Tetragonal CuNiNbO4 from first principles

The starting structure is that of LiZnNbO4 (P4122), with Zn replaced by Ni, and Li replaced by Cu.

VASP relaxed the atoms and the lattice in PBE+U, with PBE PAW potentials (O, Ni_pv, Cu, Nb_pv), a 520 eV cutoff, Gaussian smearing of 0.05 eV, U = 6.2 eV on Ni d and 4×4×3 k-points along the computed cell's own vectors. r2SCAN was run once at that geometry, with no U, from the same starting spins. The spins are collinear and spin–orbit coupling is left out, so no moment has an orbital part. An atom's moment is the part within a sphere round it, so the atoms' moments needn't add up to the cell's. In a test, such moments on V to Ni lay typically 0.2 to 0.4 μB from measured ordered moments. In a test, a search of spin orders like the one below ended with antiparallel spins for three in four known antiferromagnets, and with parallel ones for seven in eight ferromagnets.

Computing times, on virtual CPUs of a shared server
Method | k-points | Work | Runs | Total CPU time
PBE+U (VASP) | 4×4×3 | 1 cell of 28 atoms, relaxed | 6 | 9.7 h
r2SCAN (VASP) | 4×4×3 | 1 cell of 28 atoms, fixed geometry | 1 | 2.1 h
A total includes any relaxation, mostly from another method's geometry, and further runs for band edges, spin states, other properties or references, whose cells and meshes can differ.

The atoms moved far, or the cell changed much in shape, as it relaxed. So its bonds may not be those of the starting structure. The PBE+U formation energy is against the pure elements, each relaxed by the same method but with no U on Ni. It includes the fitted corrections of Wang et al. (2021) that the Materials Project uses: −0.687 eV for each O and −2.541 eV for each Ni. In a test on known compounds, such values lay typically 0.05 eV per atom from measured enthalpies, and over 0.18 in one case of ten. It doesn't show whether the crystal is stable against other compounds.

Net spin moment of the 28-atom cell: PBE+U gives 8.00 μB, r2SCAN gives 7.99 μB
Formation energy: PBE+U gives −1.892 eV/atom
Volume: PBE+U gives 12.77 Å³ per atom

In PBE+U the state given has parallel spins, and a gap at the computed k-points. Its spins started with sizes of 3 μB on Ni, 1 μB on Cu and 0.6 μB on Nb. The crystal was first relaxed from a start with parallel spins, and two other patterns of signs were then tried at that geometry. The first state is the one given. The nearest other had antiparallel spins that don't cancel, with a net moment of 4.00 μB for this cell, and lay within 1 meV per atom of Ni of it, above or below. So small a difference leaves the true order open. The relaxation kept the symmetry of the atoms and their starting spins. Any distortions of under 0.02 Å were then averaged out.

The crystal is tetragonal (P4122). Its 28-atom cell in POSCAR format:
CuNiNbO4
1.0
6.1992 0 0
0 6.1992 0
0 0 9.3059
O Ni Cu Nb
16 4 4 4
Direct
0.2893 0.9947 0.9649
0.0053 0.2893 0.2149
0.9947 0.7107 0.7149
0.2893 0.0053 0.5351
0.7107 0.9947 0.0351
0.7107 0.0053 0.4649
0.9947 0.2893 0.7851
0.0053 0.7107 0.2851
0.2794 0.5127 0.0313
0.4873 0.2794 0.2813
0.5127 0.7206 0.7813
0.2794 0.4873 0.4687
0.7206 0.5127 0.9687
0.7206 0.4873 0.5313
0.5127 0.2794 0.7187
0.4873 0.7206 0.2187
0.2902 0.2902 0.875
0.7098 0.2902 0.125
0.2902 0.7098 0.625
0.7098 0.7098 0.375
0 0.053 0.5
0.947 0 0.75
0.053 0 0.25
0 0.947 0
0.5 0.2301 0.5
0.7699 0.5 0.75
0.2301 0.5 0.25
0.5 0.7699 0

Spin moments in μB, in the same order of atoms:
PBE+U: 0.03 0.03 0.03 0.03 0.03 0.03 0.03 0.03 0.02 0.02 0.02 0.02 0.02 0.02 0.02 0.02 1.80 1.80 1.80 1.80 0.01 0.01 0.01 0.01 0.02 0.02 0.02 0.02
r2SCAN: 0.06 0.06 0.06 0.06 0.06 0.06 0.06 0.06 0.05 0.05 0.05 0.05 0.05 0.05 0.05 0.05 1.67 1.67 1.67 1.67 0.04 0.04 0.04 0.04 0.00 0.00 0.00 0.00